Monoclinic Na2RhSbSe4 from first principles

This crystal was modelled from NaRhSe2 (R-3m) by making a 2 + 2 superlattice of Rh and Sb (10-10) planes (on the ordered crystal's own axes).

r2SCAN: meta-GGA DFT (our DFT code), gave the structure
HSE06: hybrid DFT (VASP), at the r2SCAN geometry
PBEsol: plane-wave DFT (our DFT code), relaxed for itself

Computing times, on virtual CPUs of a shared AMD EPYC server
Method | k-points | One run
r2SCAN (our DFT code) | 6×3×2 | 1.8 min on 1 CPU
r2SCAN (VASP) | 6×3×2 | not given
PBEsol (our DFT code) | 6×3×2 | 52 s on 1 CPU
LAK (VASP) | 6×3×2 | not given
M06-SX (VASP) | 4×2×1 | not given
HSE06 (VASP) | 4×2×1 | not given
One run is the wall time to compute the 16-atom cell from scratch, at fixed geometry with those k-points, plus any analysis of its bands, orbitals and charges, which differs between methods.

Spin-orbit coupling is left out of the properties listed below, though the crystal holds Sb.

The crystal is monoclinic (P21/m). Its primitive cell in POSCAR format:
Na2RhSbSe4
1.0
-3.9177 0 0
0 -6.9405 -4.541
0 -7.0006 9.1728
Na Se Sb Rh
4 8 2 2
Direct
0 0.9988 0.9936
0 0.4965 0.4957
0.5 0.2512 0.7564
0.5 0.7535 0.2543
0 0.5051 0.2168
0 0.9401 0.7466
0.5 0.7078 0.9723
0.5 0.2406 0.5126
0 0.5422 0.7777
0 0.0094 0.2374
0.5 0.7449 0.5332
0.5 0.3099 0.0034
0 0.993 0.5082
0.5 0.257 0.2418
0 0.513 0.993
0.5 0.737 0.757

Na has 6 Se at 2.82 to 3.30 Å; Sb has 6 Se at 2.75 to 3.12 Å; Rh has 6 Se at 2.48 to 2.58 Å.

At 0 K, PBEsol finds no imaginary vibration at the zone centre.

Band gap (eV): r2SCAN gives 0.38, HSE06 gives 0.80, PBEsol gives 0.11
Formation energy (eV/atom): r2SCAN gives −0.745, PBEsol gives −0.628
Volume per atom (Å³): r2SCAN gives 23.37, PBEsol gives 22.95
Bulk modulus (GPa): PBEsol gives 43
Harmonic-mean hole mass (m_e): r2SCAN gives 0.83
Shear modulus (GPa): PBEsol gives 22

In r2SCAN the gap is indirect; the valence edge is mainly Se p; the conduction edge is mainly Rh d and Se p.